Relaxed structures: MoSn3S8

Biaxial strain was applied to MoSn3S8 in the (11-20) plane. Positive strain is tensile. Indices refer to the conventional cell of the ordered crystal (R-3m). On the cubic axes of the simpler crystal in which Mo and Sn aren't told apart, (11-20) is of the type {110}. The atoms and the rest of the lattice relaxed, so that the only stress is the imposed one.

MoSn3S8 (R-3m), spin-polarized, relaxed in PBE (GPAW):
{"group": "R-3m", "cell": {"a": 7.492, "c": 17.811}, "sites": [["Mo", "3a", 0, 0, 0], ["S", "6c", 0, 0, 0.249], ["S", "18h", 0.0239, 0.5119, 0.7461], ["Sn", "9d", 0, 0.5, 0.5]]}

MoSn3S8 (R-3m), -1.2% biaxial strain in the (11-20) plane, spin-polarized, relaxed in PBE (GPAW):
{"group": "C2/m", "cell": {"a": 12.486, "b": 7.551, "c": 7.257, "beta": 123.91}, "sites": [["Mo", "2a", 0, 0, 0], ["S", "4i", 0.2361, 0, 0.2332], ["S", "4i", 0.2489, 0.5, 0.2486], ["S", "8j", 0.0003, 0.2318, 0.7636], ["Sn", "2c", 0, 0, 0.5], ["Sn", "4e", 0.25, 0.25, 0]]}

MoSn3S8 (R-3m), -2.4% biaxial strain in the (11-20) plane, spin-polarized, relaxed in PBE (GPAW):
{"group": "C2/m", "cell": {"a": 12.334, "b": 7.618, "c": 7.169, "beta": 123.91}, "sites": [["Mo", "2a", 0, 0, 0], ["S", "4i", 0.238, 0, 0.2363], ["S", "4i", 0.2467, 0.5, 0.2479], ["S", "8j", 0.0016, 0.2314, 0.2387], ["Sn", "2c", 0, 0, 0.5], ["Sn", "4e", 0.25, 0.25, 0]]}

MoSn3S8 (R-3m), -3.6% biaxial strain in the (11-20) plane, spin-polarized, relaxed in PBE (GPAW):
{"group": "C2/m", "cell": {"a": 12.182, "b": 7.693, "c": 7.081, "beta": 123.91}, "sites": [["Mo", "2a", 0, 0, 0], ["S", "4i", 0.24, 0, 0.2393], ["S", "4i", 0.2444, 0.5, 0.2468], ["S", "8j", 0.0037, 0.2307, 0.241], ["Sn", "2c", 0, 0, 0.5], ["Sn", "4e", 0.25, 0.25, 0]]}

MoSn3S8 (R-3m), -3.6% biaxial strain in the (11-20) plane, other dimensions held, spin-polarized, relaxed in PBE (GPAW):
{"group": "C2/m", "cell": {"a": 12.182, "b": 7.492, "c": 7.081, "beta": 123.91}, "sites": [["Mo", "2a", 0, 0, 0], ["S", "4i", 0.2405, 0, 0.2427], ["S", "4i", 0.2448, 0.5, 0.2499], ["S", "8j", 0.0035, 0.2362, 0.241], ["Sn", "2c", 0, 0, 0.5], ["Sn", "4e", 0.25, 0.25, 0]]}
